Relaxed structures: GaAlBi2

In GaAlBi2, one Bi atom in 12 (site 6 of 6) was replaced by P, As or Sb. All runs used one cell of 24 atoms, in which the atoms and the lattice relaxed.

GaAlBi2 (P1), relaxed in PBE:
24
Lattice="0.0025 4.5505 7.4763 -0.0001 4.5508 -7.4765 -11.7979 -2.2785 -0.002" pbc="T T T"
Bi -6.555 2.275 -4.674
Bi -2.619 4.551 -4.677
Al -9.18 2.276 -3.743
Al -1.315 2.276 -3.737
Ga -5.243 4.55 -3.736
Bi -5.241 -0.004 -0.935
Bi -9.174 2.273 -0.941
Bi -1.313 2.272 -0.94
Bi -5.239 4.547 -0.935
Bi -1.311 6.823 -0.941
Ga -10.484 -0.003 0.003
Al -2.616 -0.003 0.005
Ga -6.554 2.272 0.003
Ga -10.483 4.548 0.003
Al -2.614 4.547 0.005
Ga -6.552 6.822 0.003
Bi -10.488 0.001 2.801
Bi -6.554 2.275 2.802
Bi -10.487 4.551 2.801
Bi -2.618 4.551 2.8
Al -9.178 2.276 3.733
Al -1.314 2.276 3.739
Ga -5.242 4.55 3.741
Bi -9.173 2.272 6.535

P substituting for Bi (site 6 of 6) in GaAlBi2 (P1), 1 in 12, relaxed in PBE:
24
Lattice="-0.0016 4.4893 7.3749 0.0014 4.4913 -7.3761 -11.645 -2.2449 0.0027" pbc="T T T"
Bi -6.375 2.249 -4.63
P -2.548 4.491 -4.604
Ga -4.909 4.493 -3.835
Al -9.005 2.284 -3.718
Al -1.424 2.45 -3.745
Bi -5.117 4.486 -1.034
Bi -1.362 2.231 -0.926
Bi -9.048 2.254 -0.938
Bi -1.361 6.743 -0.917
Bi -5.133 0.007 -0.825
Ga -10.384 0.008 -0.035
Ga -6.453 2.288 -0.002
Ga -10.387 4.485 -0.011
Ga -6.452 6.697 -0.035
Al -2.592 4.486 0.061
Al -2.572 -0.002 0.29
Bi -10.449 -0.037 2.746
Bi -6.44 2.235 2.775
Bi -10.397 4.537 2.772
Bi -2.566 4.486 2.809
Al -1.445 2.037 3.64
Al -9.115 2.22 3.669
Ga -5.143 4.48 3.759
Bi -9.068 2.24 6.442

As substituting for Bi (site 6 of 6) in GaAlBi2 (P1), 1 in 12, relaxed in PBE:
24
Lattice="0.0001 4.5054 7.4025 0.001 4.5069 -7.4034 -11.6868 -2.2544 0.0009" pbc="T T T"
Bi -6.425 2.255 -4.643
As -2.565 4.507 -4.623
Ga -5.001 4.509 -3.81
Al -9.054 2.28 -3.726
Al -1.395 2.4 -3.742
Bi -5.149 4.501 -1.008
Bi -5.161 0.003 -0.855
Bi -1.348 2.243 -0.93
Bi -9.082 2.258 -0.94
Bi -1.346 6.763 -0.922
Ga -10.411 0.005 -0.024
Ga -6.48 2.282 -0.002
Ga -10.412 4.501 -0.008
Al -2.597 4.502 0.046
Ga -6.479 6.729 -0.025
Al -2.581 -0.002 0.213
Bi -10.46 -0.027 2.761
Bi -6.473 2.247 2.781
Bi -10.421 4.539 2.779
Bi -2.583 4.503 2.806
Al -1.41 2.104 3.668
Al -9.132 2.234 3.686
Ga -5.171 4.499 3.755
Bi -9.095 2.247 6.467

Sb substituting for Bi (site 6 of 6) in GaAlBi2 (P1), 1 in 12, relaxed in PBE:
24
Lattice="0.0029 4.5366 7.4546 -0.0006 4.5372 -7.455 -11.764 -2.2715 -0.0027" pbc="T T T"
Bi -6.518 2.27 -4.665
Sb -2.603 4.537 -4.658
Ga -5.17 4.538 -3.759
Al -9.144 2.277 -3.739
Al -1.338 2.308 -3.737
Bi -5.213 4.532 -0.959
Bi -5.216 -0.003 -0.916
Bi -9.146 2.267 -0.942
Bi -1.323 2.262 -0.938
Bi -1.321 6.805 -0.935
Ga -10.462 -0.001 -0.006
Ga -6.53 2.272 0.001
Ga -10.461 4.532 0
Al -2.609 4.533 0.013
Ga -6.529 6.795 -0.005
Al -2.607 -0.003 0.066
Bi -10.479 -0.006 2.788
Bi -6.529 2.266 2.795
Bi -10.464 4.544 2.794
Bi -2.607 4.537 2.798
Al -1.342 2.229 3.721
Al -9.162 2.261 3.72
Ga -5.22 4.535 3.74
Bi -9.148 2.264 6.515
